Relaxed structures: Ru2CoAl2

Films of Ru2CoAl2 were cut with (001) or (101) faces. Each has the bulk's composition, and bare surfaces. Indices refer to the conventional cell of the ordered crystal (I4/mmm). The in-plane lattice was held at the bulk's, and all atoms relaxed.

The (001) surface of Ru2CoAl2 (I4/mmm), 14.0 Å film, spin-polarized, relaxed in r2SCAN:
10
Lattice="3.0801 0 0 0 3.0801 0 0 0 25.4098" pbc="T T F"
Al 1.54 1.54 6.586
Ru 0 0 7.745
Co 1.54 1.54 9.213
Ru 0 0 10.659
Al 1.54 1.54 11.91
Al 0 0 13.5
Ru 1.54 1.54 14.75
Co 0 0 16.197
Ru 1.54 1.54 17.664
Al 0 0 18.824

The (101) surface of Ru2CoAl2 (I4/mmm), 9.0 Å film, spin-polarized, relaxed in PBEsol:
15
Lattice="3.0528 0 0 -1.5264 7.1863 0 0 0 21.3348" pbc="T T F"
Ru 1.526 1.143 6.749
Al 1.526 3.814 6.999
Co 1.526 6.501 7.582
Al 0 2.107 8.371
Ru 0 4.771 8.809
Ru 1.526 0.321 9.355
Al 1.526 3.371 10.212
Co 1.526 5.885 10.667
Al 0 1.213 11.122
Ru 0 4.264 11.98
Ru 0 7 12.526
Al 1.526 2.477 12.963
Co 1.526 5.27 13.753
Al 0 0.771 14.335
Ru 0 3.441 14.585
